Relaxed structures: SiO2

In SiO2, every Si atom was replaced by C, Ti, Ge or Sn. Each began in the structure of SiO2, and the atoms and the lattice relaxed within its symmetry.

CO2 (C2/c), unstable to distortion according to a learned potential, relaxed in r2SCAN (VASP):
{"group": "C2/c", "cell": {"a": 7.155, "b": 3.884, "c": 7.25, "beta": 113.87}, "sites": [["C", "8f", 0.1879, 0.1112, 0.8137], ["O", "4c", 0.25, 0.25, 0], ["O", "4e", 0, 0.0593, 0.25], ["O", "8f", 0.1668, 0.3525, 0.665]]}

TiO2 (R-3m), relaxed in r2SCAN (VASP):
{"group": "R-3m", "cell": {"a": 5.911, "c": 14.485}, "sites": [["O", "3b", 0, 0, 0.5], ["O", "9e", 0, 0.5, 0], ["Ti", "6c", 0, 0, 0.375]]}

TiO2 (started in R-3m), relaxed in PBEsol (GPAW):
{"group": "Fd-3m", "origin": 2, "cell": {"a": 8.35}, "sites": [["O", "16d", 0, 0, 0.5], ["Ti", "8b", 0.125, 0.125, 0.625]]}

TiO2 (started in R-3m), relaxed in PBE (VASP):
{"group": "Fd-3m", "origin": 2, "cell": {"a": 8.403}, "sites": [["O", "16d", 0, 0, 0.5], ["Ti", "8b", 0.125, 0.125, 0.625]]}

GeO2 (C2/c), unstable to distortion according to a learned potential, relaxed in r2SCAN (VASP):
{"group": "C2/c", "cell": {"a": 9.238, "b": 4.921, "c": 8.926, "beta": 114.76}, "sites": [["Ge", "8f", 0.1883, 0.0845, 0.8139], ["O", "4c", 0.25, 0.25, 0], ["O", "4e", 0, 0.0627, 0.25], ["O", "8f", 0.1787, 0.3177, 0.6612]]}

SnO2 (C2/c), unstable to distortion according to a learned potential, relaxed in r2SCAN (VASP):
{"group": "C2/c", "cell": {"a": 9.811, "b": 5.531, "c": 7.319, "beta": 101.98}, "sites": [["O", "4c", 0.25, 0.25, 0], ["O", "4e", 0, 0.1708, 0.25], ["O", "8f", 0.1832, 0.1851, 0.6278], ["Sn", "8f", 0.1822, 0.0353, 0.3561]]}

SnO2 (C2/c), unstable to distortion according to a learned potential, relaxed in PBEsol (GPAW):
{"group": "C2/c", "cell": {"a": 9.759, "b": 5.512, "c": 7.282, "beta": 101.63}, "sites": [["O", "4c", 0.25, 0.25, 0], ["O", "4e", 0, 0.1767, 0.25], ["O", "8f", 0.1805, 0.1874, 0.627], ["Sn", "8f", 0.1817, 0.0359, 0.3554]]}
